Relaxed structures: ZrTiN2

One point defect at a time was put into ZrTiN2: N vacancy (next to 2 Ti and 4 Zr); Ti vacancy; Zr-on-Ti antisite. The perfect cell has 32 atoms. Its lattice was held, and the atoms relaxed.

A neutral N vacancy (next to 2 Ti and 4 Zr) in ZrTiN2 (P4/mmm), 32-atom cell, relaxed in LDA (Quantum ESPRESSO):
{"group": "I4/mmm", "cell": {"a": 8.757, "c": 8.748}, "sites": [["N", "2a", 0, 0, 0], ["N", "4c", 0, 0.5, 0], ["N", "8h", 0.2495, 0.2495, 0.5], ["N", "16n", 0, 0.2491, 0.2499], ["Ti", "4d", 0, 0.5, 0.25], ["Ti", "4e", 0, 0, 0.2368], ["Ti", "8f", 0.25, 0.25, 0.25], ["Zr", "8i", 0, 0.2508, 0], ["Zr", "8j", 0, 0.2528, 0.5]]}

A neutral Ti vacancy in ZrTiN2 (P4/mmm), 32-atom cell, relaxed in LDA (Quantum ESPRESSO):
{"group": "I4/mmm", "cell": {"a": 8.757, "c": 8.748}, "sites": [["N", "4d", 0, 0.5, 0.25], ["N", "4e", 0, 0, 0.2646], ["N", "8f", 0.25, 0.25, 0.25], ["N", "8i", 0, 0.2636, 0], ["N", "8j", 0, 0.2493, 0.5], ["Ti", "2b", 0, 0, 0.5], ["Ti", "4c", 0, 0.5, 0], ["Ti", "8h", 0.2493, 0.2493, 0], ["Zr", "16n", 0, 0.2479, 0.2462]]}

A neutral Zr-on-Ti antisite in ZrTiN2 (P4/mmm), 32-atom cell, relaxed in LDA (Quantum ESPRESSO):
{"group": "I4/mmm", "cell": {"a": 8.757, "c": 8.748}, "sites": [["N", "4d", 0, 0.5, 0.25], ["N", "4e", 0, 0, 0.2561], ["N", "8f", 0.25, 0.25, 0.25], ["N", "8i", 0, 0.2562, 0], ["N", "8j", 0, 0.2496, 0.5], ["Ti", "2b", 0, 0, 0.5], ["Ti", "4c", 0, 0.5, 0], ["Ti", "8h", 0.2466, 0.2466, 0.5], ["Zr", "2a", 0, 0, 0], ["Zr", "16n", 0, 0.2513, 0.2515]]}
